Relaxed structures: Ga4Al2P3As3

A uniaxial stress strained Ga4Al2P3As3 along [11-20]. Positive strain is tensile. Indices refer to the conventional cell of the ordered crystal (P3m1). The atoms and the rest of the lattice relaxed, so that the only stress is the imposed one.

Ga4Al2P3As3 (P3m1), relaxed in r2SCAN (VASP):
{"group": "P3m1", "cell": {"a": 3.923, "c": 19.399}, "sites": [["Al", "1b", "1/3", "2/3", 0.673], ["Al", "1b", "1/3", "2/3", 0.9976], ["As", "1b", "1/3", "2/3", 0.4578], ["As", "1c", "2/3", "1/3", 0.2871], ["As", "1c", "2/3", "1/3", 0.6287], ["Ga", "1b", "1/3", "2/3", 0.3313], ["Ga", "1c", "2/3", "1/3", 0.1602], ["Ga", "1c", "2/3", "1/3", 0.5021], ["Ga", "1c", "2/3", "1/3", 0.8358], ["P", "1b", "1/3", "2/3", 0.1204], ["P", "1b", "1/3", "2/3", 0.7956], ["P", "1c", "2/3", "1/3", 0.9584]]}

Ga4Al2P3As3 (P3m1), relaxed in PBEsol (VASP):
{"group": "P3m1", "cell": {"a": 3.918, "c": 19.372}, "sites": [["Al", "1b", "1/3", "2/3", 0.6734], ["Al", "1b", "1/3", "2/3", 0.9976], ["As", "1b", "1/3", "2/3", 0.4577], ["As", "1c", "2/3", "1/3", 0.2867], ["As", "1c", "2/3", "1/3", 0.6286], ["Ga", "1b", "1/3", "2/3", 0.3311], ["Ga", "1c", "2/3", "1/3", 0.1599], ["Ga", "1c", "2/3", "1/3", 0.5021], ["Ga", "1c", "2/3", "1/3", 0.836], ["P", "1b", "1/3", "2/3", 0.1205], ["P", "1b", "1/3", "2/3", 0.7962], ["P", "1c", "2/3", "1/3", 0.9583]]}

Ga4Al2P3As3 (P3m1), -1% uniaxial strain along [11-20], relaxed in r2SCAN (VASP):
{"group": "Cm", "cell": {"a": 6.815, "b": 3.883, "c": 19.424, "beta": 90.0}, "sites": [["Al", "2a", 0.1669, 0.5, 0.9978], ["Al", "2a", 0.167, 0.5, 0.6731], ["As", "2a", 0.1649, 0.5, 0.4577], ["As", "2a", 0.3352, 0, 0.2869], ["As", "2a", 0.3352, 0, 0.6285], ["Ga", "2a", 0.1671, 0.5, 0.3314], ["Ga", "2a", 0.3327, 0, 0.1604], ["Ga", "2a", 0.3329, 0, 0.8359], ["Ga", "2a", 0.333, 0, 0.5022], ["P", "2a", 0.1649, 0.5, 0.1203], ["P", "2a", 0.1651, 0.5, 0.7955], ["P", "2a", 0.3349, 0, 0.9583]]}

Ga4Al2P3As3 (P3m1), -1% uniaxial strain along [11-20], relaxed in PBEsol (VASP):
{"group": "Cm", "cell": {"a": 6.808, "b": 3.879, "c": 19.399, "beta": 90.01}, "sites": [["Al", "2a", 0.1669, 0.5, 0.9977], ["Al", "2a", 0.167, 0.5, 0.6736], ["As", "2a", 0.1648, 0.5, 0.4576], ["As", "2a", 0.3352, 0, 0.2866], ["As", "2a", 0.3353, 0, 0.6284], ["Ga", "2a", 0.167, 0.5, 0.3312], ["Ga", "2a", 0.3329, 0, 0.16], ["Ga", "2a", 0.3329, 0, 0.8361], ["Ga", "2a", 0.333, 0, 0.5022], ["P", "2a", 0.1649, 0.5, 0.1204], ["P", "2a", 0.165, 0.5, 0.7961], ["P", "2a", 0.3351, 0, 0.9582]]}

Ga4Al2P3As3 (P3m1), -0.5% uniaxial strain along [11-20], relaxed in r2SCAN (VASP):
{"group": "Cm", "cell": {"a": 6.805, "b": 3.903, "c": 19.412, "beta": 90.0}, "sites": [["Al", "2a", 0.1668, 0.5, 0.9977], ["Al", "2a", 0.1668, 0.5, 0.6731], ["As", "2a", 0.1658, 0.5, 0.4578], ["As", "2a", 0.3343, 0, 0.6286], ["As", "2a", 0.3343, 0, 0.287], ["Ga", "2a", 0.1669, 0.5, 0.3314], ["Ga", "2a", 0.333, 0, 0.1603], ["Ga", "2a", 0.3331, 0, 0.8358], ["Ga", "2a", 0.3332, 0, 0.5022], ["P", "2a", 0.1657, 0.5, 0.1204], ["P", "2a", 0.1659, 0.5, 0.7955], ["P", "2a", 0.3341, 0, 0.9583]]}

Ga4Al2P3As3 (P3m1), -0.5% uniaxial strain along [11-20], relaxed in PBEsol (VASP):
{"group": "Cm", "cell": {"a": 6.797, "b": 3.899, "c": 19.386, "beta": 90.0}, "sites": [["Al", "2a", 0.1668, 0.5, 0.6735], ["Al", "2a", 0.1668, 0.5, 0.9976], ["As", "2a", 0.1658, 0.5, 0.4576], ["As", "2a", 0.3342, 0, 0.2867], ["As", "2a", 0.3343, 0, 0.6285], ["Ga", "2a", 0.1668, 0.5, 0.3312], ["Ga", "2a", 0.3331, 0, 0.1599], ["Ga", "2a", 0.3331, 0, 0.836], ["Ga", "2a", 0.3332, 0, 0.5021], ["P", "2a", 0.1658, 0.5, 0.1204], ["P", "2a", 0.1658, 0.5, 0.7961], ["P", "2a", 0.3342, 0, 0.9583]]}

Ga4Al2P3As3 (P3m1), +0.5% uniaxial strain along [11-20], relaxed in r2SCAN (VASP):
{"group": "Cm", "cell": {"a": 6.784, "b": 3.942, "c": 19.387, "beta": 90.0}, "sites": [["Al", "2a", 0.3334, 0, 0.9976], ["Al", "2a", 0.3335, 0, 0.6729], ["As", "2a", 0.1676, 0.5, 0.6288], ["As", "2a", 0.1677, 0.5, 0.2871], ["As", "2a", 0.3326, 0, 0.4579], ["Ga", "2a", 0.1663, 0.5, 0.1602], ["Ga", "2a", 0.1664, 0.5, 0.8358], ["Ga", "2a", 0.1666, 0.5, 0.5021], ["Ga", "2a", 0.3336, 0, 0.3312], ["P", "2a", 0.1674, 0.5, 0.9584], ["P", "2a", 0.3324, 0, 0.1204], ["P", "2a", 0.3325, 0, 0.7956]]}

Ga4Al2P3As3 (P3m1), +0.5% uniaxial strain along [11-20], relaxed in PBEsol (VASP):
{"group": "Cm", "cell": {"a": 6.775, "b": 3.938, "c": 19.359, "beta": 90.0}, "sites": [["Al", "2a", 0.3335, 0, 0.9975], ["Al", "2a", 0.3335, 0, 0.6734], ["As", "2a", 0.1676, 0.5, 0.2868], ["As", "2a", 0.1677, 0.5, 0.6287], ["As", "2a", 0.3325, 0, 0.4578], ["Ga", "2a", 0.1664, 0.5, 0.1598], ["Ga", "2a", 0.1664, 0.5, 0.8359], ["Ga", "2a", 0.1666, 0.5, 0.502], ["Ga", "2a", 0.3335, 0, 0.3311], ["P", "2a", 0.1675, 0.5, 0.9584], ["P", "2a", 0.3324, 0, 0.1205], ["P", "2a", 0.3324, 0, 0.7962]]}

Ga4Al2P3As3 (P3m1), +1% uniaxial strain along [11-20], relaxed in r2SCAN (VASP):
{"group": "Cm", "cell": {"a": 6.773, "b": 3.962, "c": 19.374, "beta": 90.01}, "sites": [["Al", "2a", 0.3335, 0, 0.9975], ["Al", "2a", 0.3336, 0, 0.6729], ["As", "2a", 0.1686, 0.5, 0.6288], ["As", "2a", 0.1686, 0.5, 0.2872], ["As", "2a", 0.3318, 0, 0.458], ["Ga", "2a", 0.166, 0.5, 0.1601], ["Ga", "2a", 0.1661, 0.5, 0.8357], ["Ga", "2a", 0.1666, 0.5, 0.502], ["Ga", "2a", 0.3339, 0, 0.3312], ["P", "2a", 0.1682, 0.5, 0.9585], ["P", "2a", 0.3315, 0, 0.1205], ["P", "2a", 0.3317, 0, 0.7956]]}

Ga4Al2P3As3 (P3m1), +1% uniaxial strain along [11-20], relaxed in PBEsol (VASP):
{"group": "Cm", "cell": {"a": 6.764, "b": 3.957, "c": 19.345, "beta": 90.01}, "sites": [["Al", "2a", 0.3336, 0, 0.9974], ["Al", "2a", 0.3336, 0, 0.6733], ["As", "2a", 0.1686, 0.5, 0.2869], ["As", "2a", 0.1687, 0.5, 0.6287], ["As", "2a", 0.3317, 0, 0.4578], ["Ga", "2a", 0.1661, 0.5, 0.1597], ["Ga", "2a", 0.1661, 0.5, 0.8359], ["Ga", "2a", 0.1665, 0.5, 0.502], ["Ga", "2a", 0.3337, 0, 0.331], ["P", "2a", 0.1684, 0.5, 0.9585], ["P", "2a", 0.3315, 0, 0.1205], ["P", "2a", 0.3315, 0, 0.7962]]}

Ga4Al2P3As3 (P3m1), +1% uniaxial strain along [11-20], other dimensions held, relaxed in r2SCAN (VASP):
{"group": "Cm", "cell": {"a": 6.794, "b": 3.962, "c": 19.399, "beta": 90.0}, "sites": [["Al", "2a", 0.3335, 0, 0.9975], ["Al", "2a", 0.3335, 0, 0.6729], ["As", "2a", 0.1681, 0.5, 0.6289], ["As", "2a", 0.1683, 0.5, 0.2872], ["As", "2a", 0.3321, 0, 0.458], ["Ga", "2a", 0.1662, 0.5, 0.1601], ["Ga", "2a", 0.1662, 0.5, 0.8357], ["Ga", "2a", 0.1665, 0.5, 0.502], ["Ga", "2a", 0.3339, 0, 0.3312], ["P", "2a", 0.1678, 0.5, 0.9585], ["P", "2a", 0.332, 0, 0.1204], ["P", "2a", 0.332, 0, 0.7956]]}

Ga4Al2P3As3 (P3m1), +1% uniaxial strain along [11-20], other dimensions held, relaxed in PBEsol (VASP):
{"group": "Cm", "cell": {"a": 6.787, "b": 3.957, "c": 19.372, "beta": 90.0}, "sites": [["Al", "2a", 0.3335, 0, 0.6733], ["Al", "2a", 0.3335, 0, 0.9974], ["As", "2a", 0.1681, 0.5, 0.2869], ["As", "2a", 0.1681, 0.5, 0.6288], ["As", "2a", 0.332, 0, 0.4578], ["Ga", "2a", 0.1663, 0.5, 0.8359], ["Ga", "2a", 0.1663, 0.5, 0.1597], ["Ga", "2a", 0.1665, 0.5, 0.502], ["Ga", "2a", 0.3336, 0, 0.331], ["P", "2a", 0.168, 0.5, 0.9585], ["P", "2a", 0.332, 0, 0.7962], ["P", "2a", 0.332, 0, 0.1205]]}
